Relaxed structures: Na2AlInSi4O12

In Na2AlInSi4O12, one Na atom in 4 (site 2 of 2) was replaced by Li or Sr. All runs used one cell of 40 atoms, in which the atoms and the lattice relaxed.

Li substituting for Na (site 2 of 2) in Na2AlInSi4O12 (C2), 1 in 4, relaxed in PBE (VASP):
{"group": "C2", "cell": {"a": 12.032, "b": 8.917, "c": 9.804, "beta": 122.02}, "sites": [["Al", "4c", 0.2488, 0.982, 0.7497], ["In", "2a", 0, 0.2785, 0], ["In", "2b", 0, 0.7743, 0.5], ["Li", "2b", 0, 0.1317, 0.5], ["Na", "2a", 0, 0.6727, 0], ["Na", "4c", 0.25, 0.5749, 0.7504], ["O", "4c", 0.0325, 0.1269, 0.18], ["O", "4c", 0.0327, 0.6288, 0.6833], ["O", "4c", 0.0658, 0.9625, 0.6763], ["O", "4c", 0.071, 0.461, 0.1824], ["O", "4c", 0.113, 0.8818, 0.9691], ["O", "4c", 0.1131, 0.3865, 0.4726], ["O", "4c", 0.1316, 0.3668, 0.7899], ["O", "4c", 0.1321, 0.863, 0.2867], ["O", "4c", 0.2073, 0.8003, 0.5877], ["O", "4c", 0.2077, 0.3026, 0.0915], ["O", "4c", 0.2114, 0.1219, 0.5864], ["O", "4c", 0.2228, 0.6201, 0.0893], ["Si", "4c", 0.0061, 0.962, 0.7952], ["Si", "4c", 0.0075, 0.4627, 0.2967], ["Si", "4c", 0.2482, 0.284, 0.9555], ["Si", "4c", 0.2483, 0.2839, 0.5452]]}

Sr substituting for Na (site 2 of 2) in Na2AlInSi4O12 (C2), 1 in 4, relaxed in PBE (VASP):
{"group": "C2", "cell": {"a": 12.378, "b": 9.09, "c": 9.864, "beta": 123.22}, "sites": [["Al", "4c", 0.2455, 0.4764, 0.2421], ["In", "2a", 0, 0.2682, 0], ["In", "2b", 0, 0.7669, 0.5], ["Na", "2a", 0, 0.6773, 0], ["Na", "4c", 0.2489, 0.0724, 0.2482], ["O", "4c", 0.031, 0.1226, 0.1875], ["O", "4c", 0.0338, 0.6214, 0.6879], ["O", "4c", 0.0709, 0.4592, 0.1786], ["O", "4c", 0.0746, 0.9591, 0.6851], ["O", "4c", 0.1184, 0.3548, 0.7775], ["O", "4c", 0.1191, 0.8591, 0.2815], ["O", "4c", 0.1239, 0.8881, 0.9809], ["O", "4c", 0.1247, 0.3884, 0.4757], ["O", "4c", 0.2069, 0.3047, 0.0873], ["O", "4c", 0.2077, 0.8043, 0.5926], ["O", "4c", 0.2226, 0.6243, 0.0916], ["O", "4c", 0.2265, 0.1262, 0.5928], ["Si", "4c", 0.0133, 0.4629, 0.2946], ["Si", "4c", 0.0151, 0.9605, 0.801], ["Si", "4c", 0.2394, 0.7856, 0.4518], ["Si", "4c", 0.2435, 0.2834, 0.9504], ["Sr", "2b", 0, 0.1805, 0.5]]}
